Crystal record: CuAlCr2S6 (R3)

This crystal was modelled from CuAlCr2Te6 (R3; itself made from GeCrTe3 by substitution) by replacing Te by S.

Method
Structure relaxed by PBEsol in the program Quantum ESPRESSO. Relaxed separately: the machine-learned potential MACE-MPA-0.

Computing times, on virtual CPUs of a shared server
Method | k-points | One run
PBEsol (Quantum ESPRESSO) | 5×5×5 | 2.7 min on 8 CPUs
MACE-MPA-0 | n/a | under 1 s on 1 CPU
One run is the wall time to compute the 10-atom cell from scratch, at fixed geometry with those k-points, plus any analysis of its bands, orbitals and charges, which differs between methods.

The formation energy's elemental references include the S8 molecule. Bulk CuAlCr2S6 was computed with parallel spins. At its relaxed geometry under PBEsol, one antiparallel start ends about 50 meV per magnetic atom higher, and no other order was tried.

Properties
Method | Formation energy (eV/atom) | Spin moment per atom (μB) | Volume per atom (Å³) | Bulk modulus (GPa)
PBEsol | −0.648 | 0.41 | 16.48 | n/a
MACE-MPA-0 | −0.613 | n/a | 17.64 | 61

It has no band gap in PBEsol.

Stability
At 0 K, MACE-MPA-0 finds no imaginary vibration in a supercell of 80 atoms.

Structure
The crystal is trigonal (R3). Its primitive cell in extended XYZ format, in Å:
10
Lattice="2.9234 1.6878 5.5672 -2.9234 1.6878 5.5672 0 -3.3756 5.5672" pbc="T T T"
Al 0 0 16.28
Cr 0 0 10.822
Cr 0 0 5.465
Cu 0 0 2.491
S -0.975 1.719 6.619
S -1.001 -1.704 6.619
S 1.976 -0.015 6.619
S 0.892 -1.712 9.531
S 1.036 1.628 9.531
S -1.928 0.083 9.531